Computed properties of CsPbSnF5 (Fmmm)

CsPbSnF5 was derived from CsPbSnCl5 (Fmmm; itself made from CsPb2Br5 by substitution) by replacing Cl by Br, then replacing Br by F.

We optimised the atoms and lattice with plane-wave PBE in GPAW, keeping the symmetry. We then ran the hybrid HSE06@PBE (GPAW) on the result. For comparison we relaxed it with the machine-learned potential PET-MAD-S 1.6.

Computing times, on virtual CPUs of a shared server
Method | k-points | One run
PBE (GPAW) | 4×4×4 | 3.2 min on 8 CPUs
HSE06@PBE (GPAW) | 2×2×2 | 4.1 min on 4 CPUs
PET-MAD-S 1.6 | n/a | under 1 s on 1 CPU
One run is the wall time to compute the 16-atom cell from scratch, at fixed geometry with those k-points, plus any analysis of its bands, orbitals and charges, which differs between methods.

A machine-learned potential finds that this structure, once disturbed, distorts and gains at least 10 meV per atom. Spin-orbit coupling is left out of the properties listed below, though the crystal holds Pb.

data_CsPbSnF5
_symmetry_space_group_name_H-M 'Fmmm'
_symmetry_Int_Tables_number 69
_cell_length_a 10.08
_cell_length_b 10.187
_cell_length_c 13.764
_cell_angle_alpha 90
_cell_angle_beta 90
_cell_angle_gamma 90
loop_
_atom_site_label
_atom_site_fract_x
_atom_site_fract_y
_atom_site_fract_z
F1 0.25 0.25 0
F2 0.1755 0 0.1069
F3 0 0.3269 0.1187
Sn1 0.3271 0 0
Cs1 0.25 0.25 0.25
Pb1 0 0.1757 0

Property | Method and value
Band gap (eV) | PBE gives 3.32, HSE06@PBE gives 4.34
Formation energy (eV/atom) | PBE gives −2.380, PET-MAD-S 1.6 gives −2.569
Volume per atom (Å³) | PBE gives 22.08, PET-MAD-S 1.6 gives 20.68
Harmonic-mean electron mass (m_e) | PBE gives 0.659

In PBE the gap is nearly direct; the valence edge is mainly F p and Sn s; the conduction edge is mainly Sn p and Pb p. Local-orbital LDA in the program SIESTA disagrees on the volume per atom, giving 18.49 Å³.

At 0 K, local-orbital LDA in the program SIESTA finds it unstable, with imaginary vibration at the zone centre (down to 76i cm⁻¹).